Trigonal Ta3Nb2WC6 from first principles

This crystal was derived from Ta3Nb2CrC6 (P3m1; itself made from TaC by substitution) by replacing Cr by W.

How was it computed?
r2SCAN: meta-GGA DFT (VASP), gave the structure
PET-OMat-S: machine-learned potential, relaxed for itself

Computing times, on virtual CPUs of a shared Intel Xeon server
Method | k-points | One run
r2SCAN (VASP) | 12×12×2 | not given
r2SCAN (GPAW) | 12×12×2 | 2.7 min on 8 CPUs
SCAN+rVV10 (VASP) | 12×12×2 | not given
rSCAN (VASP) | 12×12×2 | not given
PET-OMat-S | n/a | under 1 s on 1 CPU
One run is the wall time to compute the 12-atom cell from scratch, at fixed geometry with those k-points, plus any analysis of its bands, orbitals and charges, which differs between methods.

The formation energy's elemental references include diamond-cubic C. The density of states is a broadened average over interpolated bands, and can be 20% or more from the value at the Fermi level itself.

Where are the atoms?
The crystal is trigonal (P3m1). Its primitive cell in extended XYZ format, in Å:
12
Lattice="2.7287 1.5754 0 -2.7287 1.5754 0 0 0 15.4288" pbc="T T T"
C 0.91 1.575 1.333
C 0 0 3.816
C -0.91 1.575 6.389
C 0.91 1.575 8.968
C 0 0 11.58
C -0.91 1.575 14.203
W -0.91 1.575 2.576
Nb -0.91 1.575 10.288
Nb 0.91 1.575 12.87
Ta 0 0 0.035
Ta 0.91 1.575 5.104
Ta 0 0 7.698

What does the calculation predict?
Formation energy (eV/atom): r2SCAN gives −0.554, PET-OMat-S gives −0.451
Volume per atom (Å³): r2SCAN gives 11.05, PET-OMat-S gives 11.17
Bulk modulus (GPa): PET-OMat-S gives 317
Density of states within 0.4 eV of E_F (states/eV per atom): r2SCAN gives 0.36

It has no band gap in r2SCAN, and the states at the Fermi level are mainly Ta d and Nb d.

What is known of its stability?
At 0 K, PET-OMat-S finds it unstable, with imaginary vibration in a supercell of 48 atoms (down to 123i cm⁻¹).